Relaxed structures: LaPt4Zn2Al

Films of LaPt4Zn2Al with (10-10) faces were cut to different thicknesses. Each has the bulk's composition, and bare surfaces. Indices refer to the conventional cell of the ordered crystal (R-3m). The in-plane lattice was held at the bulk's, and all atoms relaxed.

LaPt4Zn2Al (R-3m), relaxed in PBEsol:
{"group": "R-3m", "cell": {"a": 4.279, "c": 25.879}, "sites": [["Al", "3b", 0, 0, 0.5], ["La", "3a", 0, 0, 0], ["Pt", "6c", 0, 0, 0.1344], ["Pt", "6c", 0, 0, 0.4045], ["Zn", "6c", 0, 0, 0.2408]]}

The (10-10) surface of LaPt4Zn2Al (R-3m), 3.7 Å film, relaxed in r2SCAN:
24
Lattice="4.2946 0 0 0 26.2672 0 0 0 15.4705" pbc="T T F"
Zn 2.147 2.747 6.298
La 2.147 8.303 6.276
Al 2.147 21.491 6.407
Zn 2.147 13.274 6.53
Pt 2.147 0.227 6.604
Pt 2.147 5.337 6.709
Zn 0 25.092 6.888
Pt 0 22.225 7.39
Pt 2.147 23.914 7.536
Pt 0 1.812 7.678
Al 0 4.378 7.735
Pt 2.147 15.576 7.661
La 0 17.511 7.735
Pt 0 6.943 7.792
Pt 2.147 19.447 7.81
Pt 2.147 11.109 7.934
Pt 0 12.798 8.08
Zn 0 9.931 8.582
Pt 2.147 3.419 8.762
Pt 2.147 8.529 8.866
Zn 2.147 21.749 8.94
Al 2.147 13.532 9.063
La 2.147 0.452 9.195
Zn 2.147 6.009 9.173

The (10-10) surface of LaPt4Zn2Al (R-3m), 3.7 Å film, relaxed in PBEsol:
24
Lattice="4.2789 0 0 0 25.8791 0 0 0 15.4705" pbc="T T F"
Zn 2.139 2.757 6.243
La 2.139 8.233 6.305
Al 2.139 21.193 6.411
Zn 2.139 13.1 6.518
Pt 2.139 0.258 6.564
Pt 2.139 5.318 6.75
Zn 0 24.749 6.911
Pt 0 21.916 7.429
Pt 0 1.745 7.643
Pt 2.139 23.593 7.592
Al 0 4.313 7.735
Pt 2.139 15.372 7.678
La 0 17.253 7.735
Pt 0 6.881 7.827
Pt 2.139 19.133 7.793
Pt 2.139 10.913 7.879
Pt 0 12.59 8.041
Zn 0 9.757 8.559
Pt 2.139 3.308 8.721
Pt 2.139 8.368 8.907
Zn 2.139 21.405 8.952
Al 2.139 13.313 9.059
La 2.139 0.393 9.166
Zn 2.139 5.87 9.227

The (10-10) surface of LaPt4Zn2Al (R-3m), 4.9 Å film, relaxed in r2SCAN:
32
Lattice="4.2946 0 0 0 26.2672 0 0 0 16.7057" pbc="T T F"
Zn 2.147 15.406 6.171
Pt 2.147 12.877 6.413
La 0 18.158 6.762
Pt 0 21.941 6.858
Zn 2.147 2.22 7.031
La 2.147 8.044 6.971
Zn 0 11.71 6.993
Pt 0 14.659 7.19
Pt 2.147 20.228 7.171
Zn 0 24.617 7.204
Pt 2.147 4.87 7.271
Pt 2.147 25.866 7.269
Al 2.147 23.03 7.661
Al 0 3.852 8.001
Pt 0 1.274 8.056
Pt 0 6.738 8.349
Pt 2.147 10.774 8.356
Pt 2.147 16.237 8.649
Al 2.147 13.66 8.705
Al 0 20.749 9.044
Pt 0 12.641 9.435
Pt 0 17.912 9.437
Pt 2.147 2.853 9.515
Zn 2.147 19.161 9.502
Pt 0 23.551 9.535
Zn 2.147 5.802 9.713
La 0 9.467 9.735
Zn 0 15.291 9.675
Pt 2.147 21.838 9.848
La 2.147 25.62 9.944
Pt 0 4.634 10.292
Zn 0 2.106 10.535

The (10-10) surface of LaPt4Zn2Al (R-3m), 4.9 Å film, relaxed in PBEsol:
32
Lattice="4.2789 0 0 0 25.8791 0 0 0 16.7057" pbc="T T F"
Zn 2.139 15.219 6.197
Pt 2.139 12.703 6.44
La 0 17.882 6.782
Pt 0 21.596 6.853
Zn 2.139 2.216 7.003
La 2.139 7.942 6.98
Zn 0 11.497 6.983
Zn 0 24.257 7.145
Pt 0 14.429 7.22
Pt 2.139 19.921 7.221
Pt 2.139 4.855 7.281
Pt 2.139 25.496 7.262
Al 2.139 22.695 7.642
Pt 0 1.226 8.042
Al 0 3.794 7.961
Pt 0 6.636 8.355
Pt 2.139 10.617 8.351
Al 2.139 13.459 8.745
Pt 2.139 16.027 8.664
Al 0 20.437 9.063
Pt 0 12.398 9.424
Pt 0 17.636 9.444
Pt 2.139 2.824 9.486
Pt 0 23.211 9.485
Zn 2.139 18.875 9.561
Zn 2.139 5.756 9.722
La 0 9.311 9.725
Zn 0 15.037 9.703
Pt 2.139 21.536 9.853
La 2.139 25.25 9.924
Pt 0 4.55 10.265
Zn 0 2.034 10.509

The (10-10) surface of LaPt4Zn2Al (R-3m), 6.2 Å film, relaxed in r2SCAN:
40
Lattice="4.2946 0 0 0 26.2672 0 0 0 17.9409" pbc="T T F"
Zn 2.147 2.252 5.933
Pt 2.147 25.848 6.217
Pt 2.147 4.827 6.39
Zn 0 24.679 6.371
Zn 2.147 14.429 6.674
Pt 2.147 20.851 6.716
Pt 0 1.279 6.943
Al 2.147 23.368 7.004
La 2.147 8.341 7.105
Al 0 3.778 7.329
Pt 2.147 11.463 7.266
Pt 0 13.337 7.488
La 0 18.71 7.533
Pt 0 6.407 7.611
Pt 0 22.289 7.876
Pt 2.147 16.592 8.325
Pt 2.147 2.853 8.456
Zn 0 10.924 8.704
Zn 2.147 5.517 8.801
La 2.147 0 8.97
Al 2.147 13.134 8.97
Zn 2.147 20.75 9.14
Zn 0 15.343 9.237
Pt 2.147 23.414 9.485
Pt 2.147 9.675 9.616
Pt 0 3.979 10.065
Pt 0 19.86 10.33
La 0 7.557 10.408
Pt 0 12.93 10.453
Al 0 22.49 10.612
Pt 2.147 14.804 10.675
La 2.147 17.926 10.836
Al 2.147 2.899 10.937
Pt 0 24.988 10.998
Pt 2.147 5.416 11.225
Zn 2.147 11.839 11.267
Zn 0 1.589 11.57
Pt 2.147 21.44 11.551
Pt 2.147 0.419 11.724
Zn 2.147 24.015 12.008

The (10-10) surface of LaPt4Zn2Al (R-3m), 6.2 Å film, relaxed in PBEsol:
40
Lattice="4.2789 0 0 0 25.8791 0 0 0 17.9409" pbc="T T F"
Zn 2.139 2.246 5.933
Pt 2.139 25.487 6.247
Pt 2.139 4.822 6.385
Zn 0 24.313 6.429
Zn 2.139 14.216 6.675
Pt 2.139 20.508 6.717
Pt 0 1.269 6.991
Al 2.139 23 7.019
La 2.139 8.249 7.088
Al 0 3.764 7.307
Pt 2.139 11.284 7.25
Pt 0 13.104 7.48
Pt 0 6.354 7.599
La 0 18.416 7.564
Pt 0 21.869 7.923
Pt 2.139 16.327 8.318
Pt 2.139 2.837 8.447
Zn 0 10.749 8.717
Zn 2.139 5.49 8.799
La 2.139 0 8.97
Al 2.139 12.94 8.97
Zn 2.139 20.389 9.141
Zn 0 15.13 9.224
Pt 2.139 23.042 9.494
Pt 2.139 9.552 9.623
Pt 0 4.011 10.018
Pt 0 19.525 10.342
La 0 7.463 10.377
Pt 0 12.775 10.461
Al 0 22.115 10.634
Pt 2.139 14.595 10.691
Al 2.139 2.879 10.922
La 2.139 17.63 10.852
Pt 0 24.61 10.95
Pt 2.139 5.371 11.224
Zn 2.139 11.664 11.266
Zn 0 1.566 11.512
Pt 2.139 21.057 11.556
Pt 2.139 0.392 11.693
Zn 2.139 23.633 12.008
